Relaxed structures: TiPtTe4

In TiPtTe4, one Pt atom in 4 was replaced by Al, Sb or Bi. All runs used one cell of 24 atoms, in which the atoms and the lattice relaxed.

TiPtTe4 (P-3m1), relaxed in BEEF-vdW (VASP):
{"group": "P-3m1", "cell": {"a": 3.981, "c": 12.371}, "sites": [["Pt", "1a", 0, 0, 0], ["Te", "2d", "1/3", "2/3", 0.1158], ["Te", "2d", "1/3", "2/3", 0.6328], ["Ti", "1b", 0, 0, 0.5]]}

TiPtTe4 (P-3m1), relaxed in HSE06+D3(BJ) (our DFT code):
{"group": "P-3m1", "cell": {"a": 3.87, "c": 11.282}, "sites": [["Pt", "1a", 0, 0, 0], ["Te", "2d", "1/3", "2/3", 0.1239], ["Te", "2d", "1/3", "2/3", 0.6431], ["Ti", "1b", 0, 0, 0.5]]}

Al substituting for Pt in TiPtTe4 (P-3m1), 1 in 4, relaxed in r2SCAN+D3(BJ) (our DFT code):
{"group": "P-3m1", "cell": {"a": 7.817, "c": 12.124}, "sites": [["Al", "1a", 0, 0, 0], ["Pt", "3e", 0, 0.5, 0], ["Te", "2d", "1/3", "2/3", 0.1155], ["Te", "2d", "1/3", "2/3", 0.632], ["Te", "6i", 0.1664, 0.3327, 0.3647], ["Te", "6i", 0.1696, 0.3392, 0.878], ["Ti", "1b", 0, 0, 0.5], ["Ti", "3f", 0, 0.5, 0.5]]}

Al substituting for Pt in TiPtTe4 (P-3m1), 1 in 4, relaxed in rVV10 (our DFT code):
{"group": "P-3m1", "cell": {"a": 7.95, "c": 12.258}, "sites": [["Al", "1a", 0, 0, 0], ["Pt", "3e", 0, 0.5, 0], ["Te", "2d", "1/3", "2/3", 0.1178], ["Te", "2d", "1/3", "2/3", 0.6322], ["Te", "6i", 0.1664, 0.3328, 0.3645], ["Te", "6i", 0.1691, 0.3383, 0.8764], ["Ti", "1b", 0, 0, 0.5], ["Ti", "3f", 0, 0.5, 0.5]]}

Al substituting for Pt in TiPtTe4 (P-3m1), 1 in 4, relaxed in BEEF-vdW (VASP):
{"group": "P-3m1", "cell": {"a": 7.903, "c": 12.62}, "sites": [["Al", "1a", 0, 0, 0], ["Pt", "3e", 0, 0.5, 0], ["Te", "2d", "1/3", "2/3", 0.1132], ["Te", "2d", "1/3", "2/3", 0.6289], ["Te", "6i", 0.1664, 0.3328, 0.3685], ["Te", "6i", 0.1692, 0.3385, 0.8801], ["Ti", "1b", 0, 0, 0.5], ["Ti", "3f", 0, 0.5, 0.5]]}

Al substituting for Pt in TiPtTe4 (P-3m1), 1 in 4, relaxed in HSE06+D3(BJ) (our DFT code):
{"group": "P-3m1", "cell": {"a": 7.676, "c": 11.592}, "sites": [["Al", "1a", 0, 0, 0], ["Pt", "3e", 0, 0.5, 0], ["Te", "2d", "1/3", "2/3", 0.1214], ["Te", "2d", "1/3", "2/3", 0.6371], ["Te", "6i", 0.1663, 0.3326, 0.3587], ["Te", "6i", 0.169, 0.338, 0.873], ["Ti", "1b", 0, 0, 0.5], ["Ti", "3f", 0, 0.5, 0.5]]}

Sb substituting for Pt in TiPtTe4 (P-3m1), 1 in 4, relaxed in r2SCAN+D3(BJ) (our DFT code):
{"group": "P-3m1", "cell": {"a": 7.841, "c": 12.491}, "sites": [["Pt", "3e", 0, 0.5, 0], ["Sb", "1a", 0, 0, 0], ["Te", "2d", "1/3", "2/3", 0.1149], ["Te", "2d", "1/3", "2/3", 0.6274], ["Te", "6i", 0.1664, 0.3328, 0.3682], ["Te", "6i", 0.1791, 0.3582, 0.8749], ["Ti", "1b", 0, 0, 0.5], ["Ti", "3f", 0, 0.5, 0.5]]}

Sb substituting for Pt in TiPtTe4 (P-3m1), 1 in 4, relaxed in rVV10 (our DFT code):
{"group": "P-3m1", "cell": {"a": 8.007, "c": 12.419}, "sites": [["Pt", "3e", 0, 0.5, 0], ["Sb", "1a", 0, 0, 0], ["Te", "2d", "1/3", "2/3", 0.1177], ["Te", "2d", "1/3", "2/3", 0.6283], ["Te", "6i", 0.1664, 0.3328, 0.3665], ["Te", "6i", 0.1792, 0.3585, 0.8713], ["Ti", "1b", 0, 0, 0.5], ["Ti", "3f", 0, 0.5, 0.5]]}

Sb substituting for Pt in TiPtTe4 (P-3m1), 1 in 4, relaxed in BEEF-vdW (VASP):
{"group": "P-3m1", "cell": {"a": 7.938, "c": 13.045}, "sites": [["Pt", "3e", 0, 0.5, 0], ["Sb", "1a", 0, 0, 0], ["Te", "2d", "1/3", "2/3", 0.1115], ["Te", "2d", "1/3", "2/3", 0.6239], ["Te", "6i", 0.1664, 0.3328, 0.3725], ["Te", "6i", 0.18, 0.36, 0.8775], ["Ti", "1b", 0, 0, 0.5], ["Ti", "3f", 0, 0.5, 0.5]]}

Sb substituting for Pt in TiPtTe4 (P-3m1), 1 in 4, relaxed in HSE06+D3(BJ) (our DFT code):
{"group": "P-3m1", "cell": {"a": 7.73, "c": 11.678}, "sites": [["Pt", "3e", 0, 0.5, 0], ["Sb", "1a", 0, 0, 0], ["Te", "2d", "1/3", "2/3", 0.1224], ["Te", "2d", "1/3", "2/3", 0.634], ["Te", "6i", 0.1664, 0.3329, 0.3602], ["Te", "6i", 0.1781, 0.3562, 0.8679], ["Ti", "1b", 0, 0, 0.5], ["Ti", "3f", 0, 0.5, 0.5]]}

Bi substituting for Pt in TiPtTe4 (P-3m1), 1 in 4, relaxed in r2SCAN+D3(BJ) (our DFT code):
{"group": "P-3m1", "cell": {"a": 7.885, "c": 12.473}, "sites": [["Bi", "1a", 0, 0, 0], ["Pt", "3e", 0, 0.5, 0], ["Te", "2d", "1/3", "2/3", 0.1133], ["Te", "2d", "1/3", "2/3", 0.6252], ["Te", "6i", 0.1661, 0.3323, 0.3685], ["Te", "6i", 0.1834, 0.3669, 0.8719], ["Ti", "1b", 0, 0, 0.5], ["Ti", "3f", 0, 0.5, 0.5]]}

Bi substituting for Pt in TiPtTe4 (P-3m1), 1 in 4, relaxed in rVV10 (our DFT code):
{"group": "P-3m1", "cell": {"a": 8.042, "c": 12.441}, "sites": [["Bi", "1a", 0, 0, 0], ["Pt", "3e", 0, 0.5, 0], ["Te", "2d", "1/3", "2/3", 0.116], ["Te", "2d", "1/3", "2/3", 0.6255], ["Te", "6i", 0.166, 0.3321, 0.3669], ["Te", "6i", 0.1832, 0.3664, 0.8685], ["Ti", "1b", 0, 0, 0.5], ["Ti", "3f", 0, 0.5, 0.5]]}

Bi substituting for Pt in TiPtTe4 (P-3m1), 1 in 4, relaxed in BEEF-vdW (VASP):
{"group": "P-3m1", "cell": {"a": 7.99, "c": 12.955}, "sites": [["Bi", "1a", 0, 0, 0], ["Pt", "3e", 0, 0.5, 0], ["Te", "2d", "1/3", "2/3", 0.1104], ["Te", "2d", "1/3", "2/3", 0.6226], ["Te", "6i", 0.1662, 0.3324, 0.3723], ["Te", "6i", 0.1843, 0.3686, 0.8739], ["Ti", "1b", 0, 0, 0.5], ["Ti", "3f", 0, 0.5, 0.5]]}

Bi substituting for Pt in TiPtTe4 (P-3m1), 1 in 4, relaxed in HSE06+D3(BJ) (our DFT code):
{"group": "P-3m1", "cell": {"a": 7.753, "c": 11.781}, "sites": [["Bi", "1a", 0, 0, 0], ["Pt", "3e", 0, 0.5, 0], ["Te", "2d", "1/3", "2/3", 0.1198], ["Te", "2d", "1/3", "2/3", 0.6299], ["Te", "6i", 0.166, 0.3319, 0.3611], ["Te", "6i", 0.1827, 0.3654, 0.8651], ["Ti", "1b", 0, 0, 0.5], ["Ti", "3f", 0, 0.5, 0.5]]}
